K3CrV2O8 (P-3m1)

The starting structure is that of K3ScV2O8 (P-3m1), with Sc replaced by Cr.

Method
VASP relaxed the atoms and the lattice in PBE+U, with PBE PAW potentials (O, K_sv, V_pv, Cr_pv), a 520 eV cutoff, Gaussian smearing of 0.05 eV, U = 3.25 eV on V d, U = 3.7 eV on Cr d and 4×4×4 k-points along the computed cell's own vectors. r2SCAN was run once at that geometry, with no U, from the same starting spins. Its potential for Cr has the 3p shell in the core. The spins are collinear and spin–orbit coupling is left out, so no moment has an orbital part. An atom's moment is the part within a sphere round it, so the atoms' moments needn't add up to the cell's. In a test, such moments on V to Ni lay typically 0.2 to 0.4 μB from measured ordered moments. In a test, a search of spin orders like the one below ended with antiparallel spins for three in four known antiferromagnets, and with parallel ones for seven in eight ferromagnets.

Computing times, on virtual CPUs of a shared Intel Xeon server
Method | k-points | Work | Runs | Total CPU time
PBE+U (VASP) | 4×4×4 | 1 cell of 28 atoms, relaxed | 7 | 5.8 h
r2SCAN (VASP) | 4×4×4 | 1 cell of 28 atoms, fixed geometry | 1 | 2.4 h
A total includes any relaxation, mostly from another method's geometry, and further runs for band edges, spin states, other properties or references, whose cells and meshes can differ.

The PBE+U formation energy is against the pure elements, each relaxed by the same method but with no U on V or Cr. It includes the fitted corrections of Wang et al. (2021) that the Materials Project uses: −0.687 eV for each O, −1.700 eV for each V and −1.999 eV for each Cr. In a test on known compounds, such values lay typically 0.05 eV per atom from measured enthalpies, and over 0.18 in one case of ten. It doesn't show whether the crystal is stable against other compounds.

Results
Property | Method and value
Net spin moment of the 28-atom cell | PBE+U gives 0.00 μB, r2SCAN gives 0.00 μB
Formation energy | PBE+U gives −2.389 eV/atom
Volume | PBE+U gives 15.31 Å³ per atom

In PBE+U the state given has antiparallel spins that cancel, and a gap at the computed k-points. Its spins started with sizes of 4 μB on Cr. The cell was doubled to hold this order. The crystal was first relaxed from a start with parallel spins, and two other patterns of signs were then tried at that geometry. The lower lay 2 meV per atom of Cr below the first state, so it was relaxed in its turn and is the one given. The first had parallel spins, with a net moment of 6.00 μB for this cell. So small a difference leaves the true order open. The relaxation kept the symmetry of the atoms and their starting spins. Any distortions of under 0.02 Å were then averaged out.

Structure
The crystal is trigonal (P-3m1). Its 28-atom cell in POSCAR format:
K3CrV2O8
1.0
-5.728 0 0
-2.864 -4.9606 -7.5429
2.864 -4.9606 7.5429
O K V Cr
16 6 4 2
Direct
0.0203 0.6463 0.687
0.9797 0.3537 0.313
0.4226 0.4118 0.7538
0.5774 0.5882 0.2462
0.171 0.6634 0.0054
0.829 0.3366 0.9946
0.9194 0.4118 0.7538
0.0806 0.5882 0.2462
0.5203 0.1463 0.187
0.4797 0.8537 0.813
0.9226 0.9118 0.2538
0.0774 0.0882 0.7462
0.671 0.1634 0.5054
0.329 0.8366 0.4946
0.4194 0.9118 0.2538
0.5806 0.0882 0.7462
0.3472 0.3194 0.0139
0.6528 0.6806 0.9861
0 0 0
0.8472 0.8194 0.5139
0.1528 0.1806 0.4861
0.5 0.5 0.5
0.1319 0.5348 0.7985
0.8681 0.4652 0.2015
0.6319 0.0348 0.2985
0.3681 0.9652 0.7015
0.25 0.75 0.25
0.75 0.25 0.75

Spin moments in μB, in the same order of atoms:
PBE+U: 0.00 0.00 0.01 −0.01 −0.01 0.01 0.01 −0.01 0.00 0.00 −0.01 0.01 0.01 −0.01 −0.01 0.01 0.00 0.00 0.00 0.00 0.00 0.00 −0.01 0.01 0.01 −0.01 2.87 −2.87
r2SCAN: 0.00 0.00 0.01 −0.01 −0.01 0.01 0.01 −0.01 0.00 0.00 −0.01 0.01 0.01 −0.01 −0.01 0.01 0.00 0.00 0.00 0.00 0.00 0.00 −0.01 0.01 0.01 −0.01 2.79 −2.79